Orthorhombic Co5Cu7 from first principles

This crystal was derived from Ni5Cu7 (Cmmm) by replacing Ni by Co.

Structure relaxed by PBEsol in a DFT program. Relaxed separately: the hybrid HSE06.

Computing times, on virtual CPUs of a shared AMD EPYC server
Method | k-points | One run
PBEsol | 7×7×9 | 86 s on 2 CPUs
r2SCAN | 7×7×9 | 2.3 min on 2 CPUs
HSE06 | 7×7×9 | 2.9 min on 16 CPUs
HSE12s | 7×7×9 | 4.3 min on 16 CPUs
PBEsol+DMFT (w2dynamics) | 10×8×8 | not given
One run is the wall time to compute the 12-atom cell from scratch, at fixed geometry with those k-points, plus any analysis of its bands, orbitals and charges, which differs between methods. DMFT's k-points and times are for primitive cells, which can have fewer atoms, and one run covers its bands and all the iterations of its loop.

HSE06 tends to make a metal's bands too wide and its moments too large, so a GGA is often nearer to measurement. Bulk Co5Cu7 was computed with parallel spins. At its relaxed geometry under PBEsol, one antiparallel start ends about 30 meV per magnetic atom higher, and no other order was tried.

The crystal is orthorhombic (Cmmm). Its primitive cell in JSON:
{"lattice_angstrom": [[2.5009, -7.4669, 0.0], [2.5009, 7.4669, 0.0], [0.0, 0.0, 3.5107]], "species": ["Co", "Co", "Co", "Co", "Co", "Cu", "Cu", "Cu", "Cu", "Cu", "Cu", "Cu"], "fractional": [[0.0, 0.0, 0.0], [0.0, 0.5, 0.5], [0.5, 0.0, 0.5], [0.8317, 0.1683, 0.0], [0.1683, 0.8317, 0.0], [0.5, 0.5, 0.0], [0.6671, 0.3329, 0.0], [0.3329, 0.6671, 0.0], [0.1641, 0.3311, 0.5], [0.8359, 0.6689, 0.5], [0.3311, 0.1641, 0.5], [0.6689, 0.8359, 0.5]]}

Property | Method and value
Formation energy (eV/atom) | PBEsol gives 0.134
Spin moment per atom (μB) | PBEsol gives 0.64, HSE06 gives 0.85
Volume per atom (Å³) | PBEsol gives 10.93
Bulk modulus (GPa) | PBEsol gives 194

It has no band gap in PBEsol, and the states at the Fermi level are mainly Co d. It has none in HSE06 or HSE12s either. The force field EAM disagrees on the bulk modulus, giving 131 GPa. Dynamical mean-field theory (PBEsol+DMFT in w2dynamics; U = 7.3 eV and J = 0.88 eV on Co d) describes the paramagnet at 600 K. Such results depend on U and J. The paramagnet is a metal whose quasiparticles are damped, so its mass enhancement is rough. It has a mass enhancement of 2.8 and unscreened d moments of up to 1.0 μB.

At 0 K, PBEsol finds no imaginary vibration at the zone centre, though r2SCAN in a DFT program finds a vibration that is very soft or unstable. In PBEsol it is unstable against its elements.